Relaxed structures: HfSe3

The amount of Si in HfSe3 was varied, by putting it in place of one Se atom (site 1 of 3) in cells of 48, 32 and 16 atoms. In each cell the atoms and the lattice relaxed.

HfSe3 (P21/m), relaxed in LDA (SIESTA):
{"group": "P2_1/m", "cell": {"a": 5.318, "b": 3.651, "c": 9.218, "beta": 97.16}, "sites": [["Hf", "2e", 0.215, 0.75, 0.3371], ["Se", "2e", 0.0567, 0.75, 0.8296], ["Se", "2e", 0.2624, 0.25, 0.5555], ["Se", "2e", 0.4073, 0.25, 0.1645]]}

Si substituting for Se (site 1 of 3) in HfSe3 (P21/m), 2.78% Si, relaxed in r2SCAN+rVV10 (our DFT code):
48
Lattice="-4.0812 0 -9.3524 10.6587 0 -0.0291 0 -11.1749 0" pbc="T T T"
Se -2.266 -10.245 -7.76
Se 3.035 -10.245 -7.832
Se -2.266 -6.517 -7.76
Se 3.035 -6.517 -7.832
Se 3.148 -2.794 -7.79
Se 5.951 -2.794 -7.795
Se 0.666 -10.24 -7.717
Se 6.019 -10.248 -7.707
Se 0.666 -6.523 -7.717
Se 6.019 -6.514 -7.707
Se -2.119 -2.794 -7.746
Se 0.593 -2.794 -7.736
Hf 7.247 -4.569 -6.252
Hf 7.247 -1.018 -6.252
Hf 1.894 -8.381 -6.175
Hf 7.238 -8.381 -6.204
Hf 1.878 -4.617 -6.21
Hf 1.878 -0.97 -6.21
Se 4.558 -8.381 -5.179
Se 4.594 -4.569 -5.239
Se 4.594 -1.018 -5.239
Se -0.763 -8.381 -5.061
Se -0.798 -4.706 -5.072
Se -0.798 -0.882 -5.072
Se 1.906 -10.26 -4.219
Se 1.906 -6.502 -4.219
Se 1.899 -2.794 -4.214
Se 7.225 -2.794 -4.211
Se 7.238 -10.163 -4.067
Se 7.238 -6.599 -4.067
Hf 4.432 -10.459 -3.329
Hf 4.432 -6.304 -3.329
Hf -0.761 -2.794 -3.116
Hf 4.556 -2.794 -3.129
Hf -0.62 -10.198 -2.978
Hf -0.62 -6.564 -2.978
Si 6.826 -8.381 -2.615
Se 0.89 -8.381 -1.675
Se 5.832 -4.682 -1.654
Se 5.832 -0.905 -1.654
Se 4.794 -8.381 -1.575
Se 3.255 -4.676 -1.602
Se 8.65 -4.662 -1.58
Se 3.255 -0.912 -1.602
Se 8.65 -0.926 -1.58
Se 0.546 -4.62 -1.549
Se 0.546 -0.967 -1.549
Se 8.706 -8.381 -1.397

Si substituting for Se (site 1 of 3) in HfSe3 (P21/m), 2.78% Si, relaxed in rVV10 (our DFT code):
48
Lattice="-4.1314 0 -9.4591 10.7829 0 -0.0264 0 -11.2725 0" pbc="T T T"
Se 3.178 -10.341 -7.883
Se 3.178 -6.568 -7.883
Se -2.158 -2.818 -7.892
Se 3.183 -2.818 -7.905
Se 5.992 -2.818 -7.923
Se -2.198 -10.332 -7.84
Se 0.589 -10.325 -7.814
Se 5.984 -10.342 -7.813
Se -2.198 -6.577 -7.84
Se 0.589 -6.584 -7.814
Se 5.984 -6.567 -7.813
Se 0.587 -2.818 -7.846
Hf 7.314 -4.63 -6.382
Hf 7.314 -1.006 -6.382
Hf 1.915 -8.454 -6.308
Hf 7.3 -8.454 -6.35
Hf 1.89 -4.681 -6.316
Hf 1.89 -0.955 -6.316
Se 4.639 -4.609 -5.281
Se 4.639 -1.027 -5.281
Se 4.605 -8.454 -5.203
Se -0.782 -8.454 -5.119
Se -0.815 -4.735 -5.145
Se -0.815 -0.902 -5.145
Se 1.922 -10.336 -4.252
Se 1.922 -6.573 -4.252
Se 1.911 -2.818 -4.262
Se 7.306 -2.818 -4.281
Se 7.326 -10.248 -4.113
Se 7.326 -6.661 -4.113
Hf 4.492 -10.545 -3.334
Hf 4.492 -6.363 -3.334
Hf -0.77 -2.818 -3.133
Hf 4.611 -2.818 -3.14
Hf -0.642 -10.307 -3.024
Hf -0.642 -6.602 -3.024
Si 6.926 -8.454 -2.615
Se 0.92 -8.454 -1.71
Se 0.558 -4.665 -1.553
Se 3.298 -4.722 -1.574
Se 5.912 -4.72 -1.643
Se 8.739 -4.7 -1.575
Se 0.558 -0.971 -1.553
Se 3.298 -0.915 -1.574
Se 5.912 -0.916 -1.643
Se 8.739 -0.936 -1.575
Se 4.878 -8.454 -1.524
Se 8.836 -8.454 -1.358

Si substituting for Se (site 1 of 3) in HfSe3 (P21/m), 4.17% Si, relaxed in r2SCAN+rVV10 (our DFT code):
32
Lattice="-5.3291 7.428 0.0386 -5.3291 -7.428 0.0386 4.0385 0 9.3549" pbc="T T T"
Se -3.471 0.939 1.631
Se -3.471 4.632 1.631
Se -6.054 -2.77 1.719
Se -3.486 -2.797 1.67
Se -8.815 0.94 1.709
Se -0.725 0.913 1.68
Se -6.048 0.964 1.667
Se -6.048 4.607 1.667
Hf 0.582 -0.992 3.076
Hf -4.747 -0.865 3.114
Hf -4.763 -4.642 3.159
Hf -4.739 2.785 3.199
Se -2.066 -1.081 4.231
Se -7.395 -0.776 4.27
Se -2.091 2.785 4.267
Se -2.059 -4.642 4.356
Se -4.727 0.885 5.197
Se -4.727 4.686 5.197
Se 0.601 1.007 5.313
Se -4.728 -2.864 5.352
Hf -2.187 0.693 6.087
Hf -2.187 4.878 6.087
Hf -1.902 -6.402 6.439
Hf -1.902 -2.883 6.439
Si 0.196 2.785 6.751
Se -0.365 -4.642 7.707
Se -0.777 -0.858 7.822
Se 2.013 -0.936 7.826
Se -1.792 2.785 7.843
Se -6.106 -0.999 7.86
Se -3.316 -0.921 7.864
Se -3.286 -4.642 8.046

Si substituting for Se (site 1 of 3) in HfSe3 (P21/m), 4.17% Si, relaxed in rVV10 (our DFT code):
32
Lattice="-5.4282 7.5259 0.0403 -5.4282 -7.5259 0.0403 4.111 0 9.4296" pbc="T T T"
Se -3.535 0.953 1.616
Se -3.535 4.691 1.616
Se -6.167 -2.807 1.724
Se -3.554 -2.835 1.657
Se -0.739 0.925 1.684
Se -8.982 0.953 1.698
Se -6.162 0.98 1.658
Se -6.162 4.664 1.658
Hf 0.593 -1.01 3.085
Hf -4.836 -0.872 3.125
Hf -4.85 -4.704 3.181
Hf -4.822 2.822 3.21
Se -2.106 -1.094 4.255
Se -7.534 -0.787 4.295
Se -2.128 2.822 4.302
Se -2.092 -4.704 4.383
Se -4.813 0.901 5.246
Se -4.813 4.743 5.246
Se -4.809 -2.907 5.406
Se 0.619 1.025 5.366
Hf -2.226 0.694 6.144
Hf -2.226 4.95 6.144
Hf -1.945 -6.491 6.495
Hf -1.945 -2.916 6.495
Si 0.183 2.822 6.866
Se -0.393 -4.704 7.797
Se -6.215 -1.009 7.939
Se -3.382 -0.933 7.949
Se -0.787 -0.873 7.899
Se 2.046 -0.949 7.909
Se -1.869 2.822 7.932
Se -3.315 -4.704 8.139

Si substituting for Se (site 1 of 3) in HfSe3 (P21/m), 8.33% Si, relaxed in r2SCAN+rVV10 (our DFT code):
16
Lattice="-5.3803 3.6454 -0.014 5.3803 3.6454 0.014 1.2093 -3.6454 -9.3735" pbc="T T T"
Se -2.224 0.898 -7.731
Se 0.506 0.897 -7.716
Se 3.156 0.925 -7.717
Se 5.887 0.926 -7.702
Hf 1.867 -0.911 -6.262
Hf 1.78 2.734 -6.302
Se -0.84 2.734 -5.068
Se -0.798 -0.911 -5.042
Se 1.947 0.917 -4.122
Se 1.947 4.551 -4.122
Hf -0.788 0.942 -3.026
Hf -0.788 4.526 -3.026
Si -4.031 2.734 -2.729
Se 0.653 2.734 -1.563
Se -2.176 2.734 -1.418
Se 3.576 2.734 -1.443

Si substituting for Se (site 1 of 3) in HfSe3 (P21/m), 8.33% Si, relaxed in rVV10 (our DFT code):
16
Lattice="-5.4779 3.6959 -0.0249 5.4779 3.6959 0.0249 1.2123 -3.6959 -9.4358" pbc="T T T"
Se -2.277 0.909 -7.82
Se 0.506 0.909 -7.794
Se 3.201 0.939 -7.795
Se 5.984 0.938 -7.769
Hf 1.798 2.772 -6.355
Hf 1.89 -0.924 -6.316
Se -0.822 -0.924 -5.082
Se -0.868 2.772 -5.116
Se 1.973 0.924 -4.143
Se 1.973 4.62 -4.143
Hf -0.807 0.961 -3.045
Hf -0.807 4.583 -3.045
Si -4.147 2.772 -2.679
Se 0.663 2.772 -1.56
Se -2.212 2.772 -1.405
Se 3.65 2.772 -1.42

Si substituting for Se (site 1 of 3) in HfSe3 (P21/m), 8.33% Si, relaxed in LDA (SIESTA):
16
Lattice="-5.2162 3.6377 -0.0073 5.2162 3.6377 0.0073 1.1835 -3.6377 -9.1499" pbc="T T T"
Se -2.113 0.897 -7.642
Se 0.529 0.912 -7.577
Se 3.103 0.922 -7.635
Se 5.745 0.907 -7.57
Hf 1.837 -0.909 -6.128
Hf 1.818 2.728 -6.109
Se -0.773 -0.909 -4.987
Se -0.775 2.728 -5.038
Se 1.866 0.873 -4.055
Se 1.866 4.583 -4.055
Hf -0.731 0.984 -3.013
Hf -0.731 4.473 -3.013
Si -4.269 2.728 -2.119
Se 0.747 2.728 -1.477
Se 3.41 2.728 -1.437
Se -2.061 2.728 -1.346
